Relaxed structures: AuCu5Sn4Bi2

One point defect at a time was put into AuCu5Sn4Bi2: Sn vacancy (site 2 of 4); Sn vacancy (site 3 of 4); Bi vacancy (next to 6 Cu). The perfect cell has 36 atoms. Its lattice was held, and the atoms relaxed.

AuCu5Sn4Bi2 (P3m1), relaxed in r2SCAN:
{"group": "P3m1", "cell": {"a": 4.261, "c": 15.485}, "sites": [["Au", "1a", 0, 0, 0.6632], ["Bi", "1b", "1/3", "2/3", 0.4088], ["Bi", "1b", "1/3", "2/3", 0.7661], ["Cu", "1a", 0, 0, 0.006], ["Cu", "1a", 0, 0, 0.1648], ["Cu", "1a", 0, 0, 0.3244], ["Cu", "1a", 0, 0, 0.4922], ["Cu", "1a", 0, 0, 0.8468], ["Sn", "1b", "1/3", "2/3", 0.0861], ["Sn", "1c", "2/3", "1/3", 0.242], ["Sn", "1c", "2/3", "1/3", 0.5722], ["Sn", "1c", "2/3", "1/3", 0.9274]]}

AuCu5Sn4Bi2 (P3m1), relaxed in PBEsol:
{"group": "P3m1", "cell": {"a": 4.241, "c": 15.334}, "sites": [["Au", "1a", 0, 0, 0.6637], ["Bi", "1c", "2/3", "1/3", 0.4086], ["Bi", "1c", "2/3", "1/3", 0.7652], ["Cu", "1a", 0, 0, 0.0057], ["Cu", "1a", 0, 0, 0.1649], ["Cu", "1a", 0, 0, 0.325], ["Cu", "1a", 0, 0, 0.4924], ["Cu", "1a", 0, 0, 0.846], ["Sn", "1b", "1/3", "2/3", 0.2428], ["Sn", "1b", "1/3", "2/3", 0.5726], ["Sn", "1b", "1/3", "2/3", 0.9273], ["Sn", "1c", "2/3", "1/3", 0.0858]]}

A neutral Sn vacancy (site 2 of 4) in AuCu5Sn4Bi2 (P3m1), 36-atom cell, relaxed in r2SCAN:
{"group": "P31m", "cell": {"a": 7.38, "c": 15.485}, "sites": [["Au", "3c", 0, 0.3297, 0.6601], ["Bi", "3c", 0, 0.6721, 0.7623], ["Bi", "3c", 0, 0.6751, 0.4126], ["Cu", "3c", 0, 0.3335, 0.1655], ["Cu", "3c", 0, 0.3339, 0.0061], ["Cu", "3c", 0, 0.3365, 0.8459], ["Cu", "3c", 0, 0.3401, 0.326], ["Cu", "3c", 0, 0.3413, 0.4922], ["Sn", "1a", 0, 0, 0.2436], ["Sn", "1a", 0, 0, 0.9247], ["Sn", "2b", "1/3", "2/3", 0.2441], ["Sn", "2b", "1/3", "2/3", 0.5737], ["Sn", "2b", "1/3", "2/3", 0.9268], ["Sn", "3c", 0, 0.6672, 0.0861]]}

A neutral Sn vacancy (site 2 of 4) in AuCu5Sn4Bi2 (P3m1), 36-atom cell, relaxed in PBEsol:
{"group": "P31m", "cell": {"a": 7.345, "c": 15.334}, "sites": [["Au", "3c", 0, 0.3286, 0.6608], ["Bi", "3c", 0, 0.6705, 0.7613], ["Bi", "3c", 0, 0.6746, 0.4127], ["Cu", "3c", 0, 0.3336, 0.1656], ["Cu", "3c", 0, 0.3339, 0.0057], ["Cu", "3c", 0, 0.3358, 0.845], ["Cu", "3c", 0, 0.3395, 0.3265], ["Cu", "3c", 0, 0.3401, 0.4926], ["Sn", "1a", 0, 0, 0.2445], ["Sn", "1a", 0, 0, 0.9248], ["Sn", "2b", "1/3", "2/3", 0.2448], ["Sn", "2b", "1/3", "2/3", 0.5741], ["Sn", "2b", "1/3", "2/3", 0.9265], ["Sn", "3c", 0, 0.667, 0.0859]]}

A neutral Sn vacancy (site 3 of 4) in AuCu5Sn4Bi2 (P3m1), 36-atom cell, relaxed in r2SCAN:
{"group": "P31m", "cell": {"a": 7.38, "c": 15.485}, "sites": [["Au", "3c", 0, 0.334, 0.6626], ["Bi", "3c", 0, 0.6674, 0.7657], ["Bi", "3c", 0, 0.6763, 0.4051], ["Cu", "3c", 0, 0.3347, 0.8474], ["Cu", "3c", 0, 0.3375, 0.007], ["Cu", "3c", 0, 0.3405, 0.4908], ["Cu", "3c", 0, 0.3406, 0.1652], ["Cu", "3c", 0, 0.344, 0.3245], ["Sn", "1a", 0, 0, 0.5705], ["Sn", "1a", 0, 0, 0.9291], ["Sn", "2b", "1/3", "2/3", 0.2418], ["Sn", "2b", "1/3", "2/3", 0.5711], ["Sn", "2b", "1/3", "2/3", 0.9304], ["Sn", "3c", 0, 0.6755, 0.0889]]}

A neutral Sn vacancy (site 3 of 4) in AuCu5Sn4Bi2 (P3m1), 36-atom cell, relaxed in PBEsol:
{"group": "P31m", "cell": {"a": 7.345, "c": 15.334}, "sites": [["Au", "3c", 0, 0.3337, 0.6631], ["Bi", "3c", 0, 0.667, 0.7649], ["Bi", "3c", 0, 0.6756, 0.4049], ["Cu", "3c", 0, 0.3344, 0.8467], ["Cu", "3c", 0, 0.3373, 0.0068], ["Cu", "3c", 0, 0.3391, 0.1656], ["Cu", "3c", 0, 0.34, 0.491], ["Cu", "3c", 0, 0.3426, 0.3248], ["Sn", "1a", 0, 0, 0.5708], ["Sn", "1a", 0, 0, 0.9289], ["Sn", "2b", "1/3", "2/3", 0.2424], ["Sn", "2b", "1/3", "2/3", 0.5714], ["Sn", "2b", "1/3", "2/3", 0.9301], ["Sn", "3c", 0, 0.6747, 0.089]]}

A neutral Bi vacancy (next to 6 Cu) in AuCu5Sn4Bi2 (P3m1), 36-atom cell, relaxed in r2SCAN:
{"group": "P31m", "cell": {"a": 7.38, "c": 15.485}, "sites": [["Au", "3c", 0, 0.6571, 0.6607], ["Bi", "1a", 0, 0, 0.7595], ["Bi", "2b", "1/3", "2/3", 0.4094], ["Bi", "2b", "1/3", "2/3", 0.7651], ["Cu", "3c", 0, 0.6628, 0.1664], ["Cu", "3c", 0, 0.6655, 0.0066], ["Cu", "3c", 0, 0.6684, 0.3257], ["Cu", "3c", 0, 0.6694, 0.8469], ["Cu", "3c", 0, 0.6714, 0.4903], ["Sn", "1a", 0, 0, 0.0859], ["Sn", "2b", "1/3", "2/3", 0.089], ["Sn", "3c", 0, 0.3259, 0.5678], ["Sn", "3c", 0, 0.3267, 0.2467], ["Sn", "3c", 0, 0.3329, 0.9282]]}

A neutral Bi vacancy (next to 6 Cu) in AuCu5Sn4Bi2 (P3m1), 36-atom cell, relaxed in PBEsol:
{"group": "P31m", "cell": {"a": 7.345, "c": 15.334}, "sites": [["Au", "3c", 0, 0.6583, 0.6612], ["Bi", "1a", 0, 0, 0.7591], ["Bi", "2b", "1/3", "2/3", 0.4092], ["Bi", "2b", "1/3", "2/3", 0.7644], ["Cu", "3c", 0, 0.6631, 0.1667], ["Cu", "3c", 0, 0.666, 0.0065], ["Cu", "3c", 0, 0.6693, 0.8461], ["Cu", "3c", 0, 0.6711, 0.3265], ["Cu", "3c", 0, 0.6728, 0.4902], ["Sn", "1a", 0, 0, 0.0863], ["Sn", "2b", "1/3", "2/3", 0.0884], ["Sn", "3c", 0, 0.3273, 0.5679], ["Sn", "3c", 0, 0.3283, 0.2474], ["Sn", "3c", 0, 0.3333, 0.9279]]}
